Crystal record: FeCo9 (P-6m2)

The starting structure is that of Co (P6_3/mmc), with 1/10 of the Co replaced by Fe in one ordered arrangement.

PBE: plane-wave DFT (VASP), gave the structure
SevenNet-0: machine-learned potential, relaxed for itself

Computing times, on virtual CPUs of a shared server
Method | k-points | One run
PBE (VASP) | 14×14×2 | 3.7 min on 6 CPUs
SevenNet-0 | n/a | under 1 s on 1 CPU
One run is the wall time to compute the 10-atom cell from scratch, at fixed geometry with those k-points, plus any analysis of its bands, orbitals and charges, which differs between methods.

The density of states is a broadened average over interpolated bands, and can be 20% or more from the value at the Fermi level itself. The spins were started parallel, and another order may lie lower.

data_FeCo9
_symmetry_space_group_name_H-M 'P-6m2'
_symmetry_Int_Tables_number 187
_cell_length_a 2.49
_cell_length_b 2.49
_cell_length_c 20.291
_cell_angle_alpha 90
_cell_angle_beta 90
_cell_angle_gamma 120
loop_
_atom_site_label
_atom_site_fract_x
_atom_site_fract_y
_atom_site_fract_z
Fe1 0.6667 0.3333 0.5
Co1 0.3333 0.6667 0
Co2 0.6667 0.3333 0.0992
Co3 0.3333 0.6667 0.1982
Co4 0.6667 0.3333 0.2976
Co5 0.3333 0.6667 0.3963

Property | PBE | SevenNet-0
Formation energy (eV/atom) | 0.021 | 0.038
Spin moment per atom (μB) | 1.66 | n/a
Volume per atom (Å³) | 10.89 | 10.85
Bulk modulus (GPa) | n/a | 111
Density of states at E_F (states/eV per atom) | 0.95 | n/a

It has no band gap in PBE, and the states at the Fermi level are mainly Co d. The force field MEAM disagrees on the bulk modulus, giving 198 GPa.

At 0 K, SevenNet-0 finds no imaginary vibration at the zone centre. In PBE it is unstable against its elements.